Relaxed structures: BaLaO2Cl

In BaLaO2Cl, every La atom was replaced by Y or Lu. Each began in the structure of BaLaO2Cl, and the atoms and the lattice relaxed within its symmetry.

BaLaO2Cl (P4mm), relaxed in PBEsol (VASP):
{"group": "P4mm", "cell": {"a": 4.311, "c": 6.688}, "sites": [["Ba", "1a", 0, 0, 0.9977], ["Cl", "1b", 0.5, 0.5, 0.7732], ["La", "1b", 0.5, 0.5, 0.3336], ["O", "2c", 0, 0.5, 0.2108]]}

BaLaO2Cl (P4mm), relaxed in LDA (Quantum ESPRESSO):
{"group": "P4mm", "cell": {"a": 4.29, "c": 6.537}, "sites": [["Ba", "1a", 0, 0, 0.9918], ["Cl", "1b", 0.5, 0.5, 0.7795], ["La", "1b", 0.5, 0.5, 0.3344], ["O", "2c", 0, 0.5, 0.2101]]}

BaLaO2Cl (P4mm), relaxed in BLYP (SIESTA):
{"group": "P4mm", "cell": {"a": 4.429, "c": 6.957}, "sites": [["Ba", "1a", 0, 0, 0.0023], ["Cl", "1b", 0.5, 0.5, 0.7652], ["La", "1b", 0.5, 0.5, 0.3329], ["O", "2c", 0, 0.5, 0.2128]]}

BaYO2Cl (P4mm), relaxed in PBEsol (VASP):
{"group": "P4mm", "cell": {"a": 4.199, "c": 6.361}, "sites": [["Ba", "1a", 0, 0, 0.9961], ["Cl", "1b", 0.5, 0.5, 0.7531], ["O", "2c", 0, 0.5, 0.2239], ["Y", "1b", 0.5, 0.5, 0.329]]}

BaYO2Cl (P4mm), relaxed in LDA (Quantum ESPRESSO):
{"group": "P4mm", "cell": {"a": 4.175, "c": 6.215}, "sites": [["Ba", "1a", 0, 0, 0.9895], ["Cl", "1b", 0.5, 0.5, 0.7586], ["O", "2c", 0, 0.5, 0.2243], ["Y", "1b", 0.5, 0.5, 0.3292]]}

BaLuO2Cl (P4mm), relaxed in PBEsol (VASP):
{"group": "P4mm", "cell": {"a": 4.147, "c": 6.308}, "sites": [["Ba", "1a", 0, 0, 0.9952], ["Cl", "1b", 0.5, 0.5, 0.7444], ["Lu", "1b", 0.5, 0.5, 0.3306], ["O", "2c", 0, 0.5, 0.2279]]}

BaLuO2Cl (P4mm), relaxed in BLYP (SIESTA):
{"group": "P4mm", "cell": {"a": 4.243, "c": 6.611}, "sites": [["Ba", "1a", 0, 0, 0.9998], ["Cl", "1b", 0.5, 0.5, 0.7358], ["Lu", "1b", 0.5, 0.5, 0.3306], ["O", "2c", 0, 0.5, 0.2299]]}

BaLuO2Cl (P4mm), held on the lattice of BaLaO2Cl, relaxed in r2SCAN (VASP):
{"group": "P4mm", "cell": {"a": 4.36, "c": 6.757}, "sites": [["Ba", "1a", 0, 0, 0.0195], ["Cl", "1b", 0.5, 0.5, 0.7205], ["Lu", "1b", 0.5, 0.5, 0.3233], ["O", "2c", 0, 0.5, 0.2314]]}

BaLuO2Cl (P4mm), held on the lattice of BaLaO2Cl, relaxed in PBEsol (VASP):
{"group": "P4mm", "cell": {"a": 4.311, "c": 6.689}, "sites": [["Ba", "1a", 0, 0, 0.0191], ["Cl", "1b", 0.5, 0.5, 0.7214], ["Lu", "1b", 0.5, 0.5, 0.3247], ["O", "2c", 0, 0.5, 0.2304]]}
